Relaxed structures: Zr3VSe8

In Zr3VSe8, every V atom was replaced by Ta or W. Each began in the structure of Zr3VSe8, and the atoms and the lattice relaxed within its symmetry.

Zr3VSe8 (R-3m), spin-polarized, relaxed in r2SCAN+rVV10 (VASP):
{"group": "R-3m", "cell": {"a": 7.414, "c": 19.042}, "sites": [["Se", "6c", 0, 0, 0.2512], ["Se", "18h", 0.0137, 0.5069, 0.2481], ["V", "3b", 0, 0, 0.5], ["Zr", "9d", 0, 0.5, 0.5]]}

Zr3WSe8 (R-3m), relaxed in r2SCAN+rVV10 (VASP):
{"group": "R-3m", "cell": {"a": 7.337, "c": 19.086}, "sites": [["Se", "6c", 0, 0, 0.248], ["Se", "18h", 0.0139, 0.5069, 0.7501], ["W", "3a", 0, 0, 0], ["Zr", "9e", 0, 0.5, 0]]}
